Crystal record: AgSb2Sn (P4mm)

AgSb2Sn was built from AgIn2Sn (Pmm2; itself made from In by substitution) by replacing In by Sb.

How was it computed?
r2SCAN: meta-GGA DFT (our DFT code), gave the structure
HSE06: hybrid DFT (our DFT code), relaxed for itself
PBEsol: plane-wave DFT (our DFT code), relaxed for itself
PET-OMat-S: machine-learned potential, relaxed for itself

Computing times, on virtual CPUs of a shared AMD EPYC server
Method | k-points | One run
r2SCAN (our DFT code) | 11×11×4 | 44 s on 1 CPU
r2SCAN (VASP) | 11×11×4 | not given
PBEsol (our DFT code) | 11×11×4 | 26 s on 1 CPU
SCAN (VASP) | 11×11×4 | not given
r2SCAN-L (VASP) | 11×11×4 | not given
HSE06 (our DFT code) | 10×10×4 | 83 s on 4 CPUs
PET-OMat-S | n/a | under 1 s on 1 CPU
One run is the wall time to compute the 4-atom cell from scratch, at fixed geometry with those k-points, plus any analysis of its bands, orbitals and charges, which differs between methods.

A machine-learned potential finds that this structure, once disturbed, distorts and gains at least 75 meV per atom. The Fermi velocity is from interpolated bands, which at times puts it 10 to 20% too low. HSE06 tends to make a metal's bands too wide and its moments too large, so a GGA is often nearer to measurement. The density of states is a broadened average over interpolated bands, and can be 20% or more from the value at the Fermi level itself.

Where are the atoms?
The crystal is tetragonal (P4mm). Its primitive cell in POSCAR format:
AgSb2Sn
1.0
3.4532 0 0
0 3.4532 0
0 0 8.2475
Ag Sb Sn
1 2 1
Direct
0 0 0.4992
0 0 0.003
0.5 0.5 0.7258
0.5 0.5 0.2721

What is known of its stability?
At 0 K, PET-OMat-S finds it unstable, with imaginary vibration at the zone centre (down to 32i cm⁻¹). In r2SCAN it is unstable against its elements.

What does the calculation predict?
Property | r2SCAN | HSE06 | PBEsol | PET-OMat-S
Formation energy (eV/atom) | 0.311 | 0.244 | 0.144 | 0.168
Volume per atom (Å³) | 24.59 | 24.37 | 23.71 | 25.14
Density of states at E_F (states/eV per atom) | 0.51 | 0.46 | 0.52 | n/a
Highest phonon at Γ (cm⁻¹) | n/a | 99 | 105 | 99
Mean Fermi velocity (10⁵ m/s) | 9.0 | 10.2 | 8.9 | n/a

It has no band gap in r2SCAN, and the states at the Fermi level are mainly Sb p and Sn p. It has none in HSE06 either.